Relaxed structures: Ge3Si

In Ge3Si, one Si atom in 7 was replaced by Al, P or Sb. All runs used one cell of 28 atoms, in which the atoms and the lattice relaxed.

Al substituting for Si in Ge3Si (R3m), 1 in 7, relaxed in PBEsol (GPAW):
{"group": "R3", "cell": {"a": 10.517, "c": 19.6}, "sites": [["Al", "3a", 0, 0, 0.9827], ["Ge", "3a", 0, 0, 0.3556], ["Ge", "3a", 0, 0, 0.4819], ["Ge", "3a", 0, 0, 0.8577], ["Ge", "9b", 0.049, 0.2412, 0.1482], ["Ge", "9b", 0.0493, 0.2431, 0.0231], ["Ge", "9b", 0.0494, 0.2386, 0.5271], ["Ge", "9b", 0.1399, 0.7118, 0.3551], ["Ge", "9b", 0.1432, 0.714, 0.4805], ["Ge", "9b", 0.1437, 0.7151, 0.8586], ["Si", "9b", 0.0446, 0.237, 0.6499], ["Si", "9b", 0.1443, 0.7145, 0.9816]]}

P substituting for Si in Ge3Si (R3m), 1 in 7, relaxed in PBEsol (GPAW):
{"group": "R3", "cell": {"a": 10.545, "c": 19.468}, "sites": [["Ge", "3a", 0, 0, 0.1414], ["Ge", "3a", 0, 0, 0.5182], ["Ge", "3a", 0, 0, 0.6444], ["Ge", "9b", 0.0472, 0.809, 0.8077], ["Ge", "9b", 0.0483, 0.809, 0.1838], ["Ge", "9b", 0.049, 0.8113, 0.3107], ["Ge", "9b", 0.1417, 0.4277, 0.6445], ["Ge", "9b", 0.1422, 0.4293, 0.1421], ["Ge", "9b", 0.1439, 0.4306, 0.5176], ["P", "3a", 0, 0, 0.0178], ["Si", "9b", 0.0465, 0.8083, 0.6844], ["Si", "9b", 0.1445, 0.4287, 0.0186]]}

Sb substituting for Si in Ge3Si (R3m), 1 in 7, relaxed in PBEsol (GPAW):
{"group": "R3", "cell": {"a": 10.625, "c": 19.624}, "sites": [["Ge", "3a", 0, 0, 0.2949], ["Ge", "3a", 0, 0, 0.6605], ["Ge", "3a", 0, 0, 0.7872], ["Ge", "9b", 0.0455, 0.8072, 0.4543], ["Ge", "9b", 0.0489, 0.8103, 0.9514], ["Ge", "9b", 0.0494, 0.8067, 0.3284], ["Ge", "9b", 0.127, 0.4077, 0.7841], ["Ge", "9b", 0.1422, 0.4266, 0.6587], ["Ge", "9b", 0.1439, 0.4298, 0.2832], ["Sb", "3a", 0, 0, 0.1607], ["Si", "9b", 0.0435, 0.8096, 0.8285], ["Si", "9b", 0.1445, 0.4333, 0.1604]]}
